Relaxed structures: RuInO4

In RuInO4, every Ru atom was replaced by Fe or Os. Each began in the structure of RuInO4, and the atoms and the lattice relaxed within its symmetry.

RuInO4 (P21/c), spin-polarized, relaxed in PBEsol (VASP) (doubtful):
{"group": "P2_1/c", "cell": {"a": 5.632, "b": 4.739, "c": 5.511, "beta": 109.08}, "sites": [["In", "2a", 0, 0, 0], ["O", "4e", 0.1696, 0.1589, 0.3784], ["O", "4e", 0.3777, 0.7109, 0.6753], ["Ru", "2d", 0.5, 0, 0.5]]}

FeInO4 (P21/c), spin-polarized, relaxed in PBEsol (VASP):
{"group": "P2_1/c", "cell": {"a": 5.445, "b": 4.697, "c": 5.346, "beta": 109.39}, "sites": [["Fe", "2d", 0.5, 0, 0.5], ["In", "2a", 0, 0, 0], ["O", "4e", 0.1781, 0.1468, 0.3938], ["O", "4e", 0.378, 0.7183, 0.6933]]}

OsInO4 (P21/c), spin-polarized, relaxed in PBEsol (VASP) (doubtful):
{"group": "P2_1/c", "cell": {"a": 5.695, "b": 4.724, "c": 5.566, "beta": 108.95}, "sites": [["In", "2a", 0, 0, 0], ["O", "4e", 0.17, 0.1598, 0.3747], ["O", "4e", 0.3759, 0.7102, 0.6741], ["Os", "2d", 0.5, 0, 0.5]]}

FeInO4 (P21/c), held on the lattice of RuInO4, spin-polarized, relaxed in r2SCAN (VASP):
{"group": "P2_1/c", "cell": {"a": 5.684, "b": 4.759, "c": 5.602, "beta": 110.55}, "sites": [["Fe", "2d", 0.5, 0, 0.5], ["In", "2a", 0, 0, 0], ["O", "4e", 0.1854, 0.153, 0.3845], ["O", "4e", 0.3741, 0.7189, 0.6936]]}

FeInO4 (P21/c), held on the lattice of RuInO4, spin-polarized, relaxed in PBEsol (VASP):
{"group": "P2_1/c", "cell": {"a": 5.632, "b": 4.739, "c": 5.511, "beta": 109.08}, "sites": [["Fe", "2d", 0.5, 0, 0.5], ["In", "2a", 0, 0, 0], ["O", "4e", 0.1852, 0.151, 0.3884], ["O", "4e", 0.376, 0.7195, 0.6972]]}
